Tetragonal Mn3FeF8 from first principles

The starting structure is that of MnF2 (P-42m), with the Mn on one of its sites replaced by Fe.

VASP relaxed the atoms and the lattice in PBE+U, with PBE PAW potentials (F, Mn_pv, Fe_pv), a 520 eV cutoff, Gaussian smearing of 0.05 eV, U = 3.9 eV on Mn d, U = 5.3 eV on Fe d and 4×4×2 k-points along the computed cell's own vectors. r2SCAN was run once at that geometry, with no U, from the same starting spins. The spins are collinear and spin–orbit coupling is left out, so no moment has an orbital part. An atom's moment is the part within a sphere round it, so the atoms' moments needn't add up to the cell's. In a test, such moments on V to Ni lay typically 0.2 to 0.4 μB from measured ordered moments. In a test, a search of spin orders like the one below ended with antiparallel spins for three in four known antiferromagnets, and with parallel ones for seven in eight ferromagnets.

Computing times, on virtual CPUs of a shared server
Method | k-points | Work | Runs | Total CPU time
PBE+U (VASP) | 4×4×2 | 1 cell of 24 atoms, relaxed | 10 | 3.8 h
r2SCAN (VASP) | 4×4×2 | 1 cell of 24 atoms, fixed geometry | 1 | 63 min
A total includes any relaxation, mostly from another method's geometry, and further runs for band edges, spin states, other properties or references, whose cells and meshes can differ.

The relaxed crystal lies within 0.1 Å of the higher symmetry P-42m. In a test of crystals so near a higher symmetry, about one in twenty had stopped over 1 meV per atom short of its minimum. The PBE+U formation energy is against the pure elements, each relaxed by the same method but with no U on Mn or Fe. It includes the fitted corrections of Wang et al. (2021) that the Materials Project uses: −0.462 eV for each F, −1.668 eV for each Mn and −2.256 eV for each Fe. In a test on known compounds, such values lay typically 0.05 eV per atom from measured enthalpies, and over 0.18 in one case of ten. It doesn't show whether the crystal is stable against other compounds.

The crystal is tetragonal (P-4). Its 24-atom cell in extended XYZ format, in Å:
24
Lattice="5.2673 0 0 0 5.2673 0 0 0 10.4974" pbc="T T T"
F 1.507 3.78 3.952
F 3.76 1.487 3.952
F 4.128 4.11 3.867
F 1.139 1.157 3.867
F 3.78 3.76 1.297
F 4.11 1.139 1.381
F 1.157 4.128 1.381
F 1.487 1.507 1.297
F 1.507 3.78 9.201
F 3.76 1.487 9.201
F 4.128 4.11 9.116
F 1.139 1.157 9.116
F 3.78 3.76 6.545
F 4.11 1.139 6.63
F 1.157 4.128 6.63
F 1.487 1.507 6.545
Mn 0 0 0
Mn 0 2.634 2.619
Mn 2.634 0 2.629
Mn 0 0 5.249
Mn 0 2.634 7.868
Mn 2.634 0 7.878
Fe 2.634 2.634 0
Fe 2.634 2.634 5.249

Spin moments in μB, in the same order of atoms:
PBE+U: 0.01 0.01 −0.01 −0.01 −0.01 0.01 0.01 −0.01 −0.01 −0.01 0.01 0.01 0.01 −0.01 −0.01 0.01 4.69 4.70 −4.70 −4.69 −4.70 4.70 −3.79 3.79
r2SCAN: 0.02 0.02 −0.02 −0.02 −0.02 0.02 0.02 −0.02 −0.02 −0.02 0.02 0.02 0.02 −0.02 −0.02 0.02 4.63 4.65 −4.65 −4.63 −4.65 4.65 −3.70 3.70

Net spin moment of the 24-atom cell: PBE+U gives 0.00 μB, r2SCAN gives 0.00 μB
Formation energy: PBE+U gives −2.826 eV/atom
Volume: PBE+U gives 12.14 Å³ per atom

In PBE+U the state given has antiparallel spins that cancel, and a gap at the computed k-points. Its spins started with sizes of 5 μB on Mn and 5 μB on Fe. The cell was doubled to hold this order. The crystal was first relaxed from a start with parallel spins, and two other patterns of signs were then tried at that geometry. The lower lay 14 meV per atom of Fe or Mn below the first state, so it was relaxed in its turn and is the one given. The first had parallel spins, with a net moment of 38.00 μB for this cell. An order that wasn't tried may lie lower. The relaxation kept the symmetry of the atoms and their starting spins. Any distortions of under 0.02 Å were then averaged out. The crystal started in the space group P-42m and ended in P-4. That change may belong to this one state at 0 K, and need not be seen in a sample.